Computed properties of CdHg4Se3S2 (P1)

This crystal was built from CdHg4Te5 (I-4; itself made from HgTe by substitution) by replacing Te by Se, then replacing 40% of the Se by S in an ordered pattern.

We optimised the atoms and lattice with plane-wave r2SCAN in VASP. We then ran the hybrid HSE06 (VASP) on the result. For comparison we relaxed it with PBEsol (VASP).

Computing times, on virtual CPUs of a shared Intel Xeon server
Method | k-points | One run
r2SCAN (VASP) | 5×5×5 | 5.5 min on 8 CPUs
PBEsol (VASP) | 5×5×5 | 4.9 min on 2 CPUs
HSE06 (VASP) | 3×3×3 | 7.2 min on 16 CPUs
One run is the wall time to compute the 10-atom cell from scratch, at fixed geometry with those k-points, plus any analysis of its bands, orbitals and charges, which differs between methods.

Spin-orbit coupling is left out of the properties listed below, though the crystal holds Hg. The formation energy's elemental references include the S8 molecule.

Method | Band gap (eV) | Formation energy (eV/atom) | Volume per atom (Å³)
r2SCAN | 0.00 | −0.324 | 28.07
HSE06 | 0.35 | n/a | n/a
PBEsol | 0.00 | −0.262 | 27.40

It has no band gap in r2SCAN.

At 0 K, the machine-learned potential PET-OMAD-S finds no imaginary vibration in a supercell of 80 atoms. Its r2SCAN energy of mixing from CdHg4Se5 and CdHg4S5 in the I-4 structure is +5 meV/atom.

The crystal is triclinic (P1). Its primitive cell in JSON:
{"lattice_angstrom": [[-4.8071, 4.804, -3.0414], [4.8067, -4.8034, -3.0399], [-4.8041, -4.8014, 3.0408]], "species": ["Cd", "Se", "Se", "Se", "S", "S", "Hg", "Hg", "Hg", "Hg"], "fractional": [[0.5071, 0.5159, 0.0019], [0.4526, 0.3521, 0.2984], [0.0498, 0.1551, 0.7017], [0.8494, 0.5467, 0.9003], [0.25, 0.7465, 0.4975], [0.6484, 0.9498, 0.102], [0.9156, 0.7082, 0.5996], [0.6786, 0.0789, 0.8002], [0.3058, 0.8975, 0.2056], [0.0927, 0.2995, 0.3929]]}